Computed properties of Ti2RuZn (P4/mmm)

The starting structure is a calculated one from the Alexandria database (agm001115128).

r2SCAN: meta-GGA DFT (our DFT code), gave the structure
HSE06: hybrid DFT (our DFT code), relaxed for itself

Computing times, on virtual CPUs of a shared Intel Xeon server
Method | k-points | One run
r2SCAN (our DFT code) | 13×13×7 | 60 s on 1 CPU
r2SCAN+rVV10 (VASP) | 13×13×7 | not given
HSE06 (our DFT code) | 11×11×6 | 63 s on 4 CPUs
PBEsol+DMFT (w2dynamics) | 18×18×8 | not given
One run is the wall time to compute the 4-atom cell from scratch, at fixed geometry with those k-points, plus any analysis of its bands, orbitals and charges, which differs between methods. DMFT's k-points and times are for primitive cells, which can have fewer atoms, and one run covers its bands and all the iterations of its loop.

The plasma energy is the unscreened one, from the bands' slopes on the Fermi surface, which was sampled on a fine grid of its own, and not on the k-mesh. It is not the plasmon's energy, which is shifted by transitions between bands. Among metals that have been measured, Drude fits to optical data mostly come within 10% of such values for simple and noble metals. They are up to about 40% lower for transition metals and their compounds, and lower still for strongly correlated ones. The mean over directions is a root mean square. The resistivity is only the part that phonons cause in a perfect, ordered crystal, by the Boltzmann equation with harmonic phonons and no thermal expansion. In tests, half of 74 compounds measured 1.1 to 2 times r2SCAN's value, or 1.2 to 2.1 times PBEsol's, in part from their defects. A quarter measured more, carbides often several times as much, and a few about a third less than was computed. The mean over directions is the inverse of the mean conductivity, and is near a polycrystal's value. HSE06 tends to make a metal's bands too wide and its moments too large, so a GGA is often nearer to measurement.

Property | r2SCAN | HSE06
Formation energy (eV/atom) | −0.519 | −0.556
Volume per atom (Å³) | 14.82 | 14.77
Resistivity from phonons at 300 K (mean over directions), in μΩ cm | 24.0 | n/a
Drude plasma energy (mean over directions), in eV | 2.98 | n/a

It has no band gap in r2SCAN, and the states at the Fermi level are mainly Ti d. It has none in HSE06 either. Dynamical mean-field theory (PBEsol+DMFT in w2dynamics; U = 4.7 eV and J = 0.62 eV on Ru d; U = 3.7 eV and J = 0.57 eV on Ti d) describes the paramagnet at 600 K. Such results depend on U and J. The paramagnet is a Fermi liquid. It has a mass enhancement of 1.2 and no large unscreened d moment.

At 0 K, r2SCAN finds no imaginary vibration in a supercell of 128 atoms.

data_Ti2RuZn
_symmetry_space_group_name_H-M 'P4/mmm'
_symmetry_Int_Tables_number 123
_cell_length_a 3.088
_cell_length_b 3.088
_cell_length_c 6.217
_cell_angle_alpha 90
_cell_angle_beta 90
_cell_angle_gamma 90
loop_
_atom_site_label
_atom_site_fract_x
_atom_site_fract_y
_atom_site_fract_z
Ti1 0 0 0.2418
Zn1 0.5 0.5 0.5
Ru1 0.5 0.5 0